Relaxed structures: HfPt3Se8

Sheets with different numbers of layers were taken from layered HfPt3Se8, stacked as in the bulk. Each sheet stands free in vacuum, and its atoms and in-plane lattice relaxed.

A sheet of HfPt3Se8 (P2/m), 1 layer, relaxed in PBE+D3(BJ) (VASP):
12
Lattice="3.7148 0 0 0 12.4453 0 0 0 16.1512" pbc="T T F"
Se 1.857 1.075 6.544
Se 0 4.306 6.469
Se 0 10.552 6.747
Se 1.857 7.345 6.756
Pt 0 0.23 8.056
Hf 1.857 3.268 8.076
Pt 0 6.306 8.096
Pt 1.857 9.491 8.076
Se 0 8.43 9.405
Se 1.857 11.637 9.396
Se 1.857 5.461 9.607
Se 0 2.23 9.682

A sheet of HfPt3Se8 (P2/m), 2 layers, relaxed in PBE+D3(BJ) (VASP):
24
Lattice="3.7207 0 0 0 12.4937 0 0 0 21.6378" pbc="T T F"
Se 1.86 1.139 6.379
Se 0 4.41 6.678
Se 0 10.704 6.799
Se 1.86 7.536 6.867
Pt 0 0.413 8.015
Hf 1.86 3.084 8.08
Pt 0 6.459 8.187
Pt 1.86 9.679 8.171
Se 1.86 11.891 9.369
Se 1.86 5.424 9.518
Se 0 8.616 9.497
Se 0 2.319 9.794
Se 0 10.805 11.844
Se 0 4.508 12.141
Se 1.86 7.7 12.119
Se 1.86 1.233 12.269
Pt 1.86 3.444 13.466
Pt 0 6.665 13.451
Pt 0 0.217 13.623
Hf 1.86 10.039 13.558
Se 0 2.419 14.839
Se 1.86 5.588 14.771
Se 0 8.713 14.96
Se 1.86 11.985 15.259
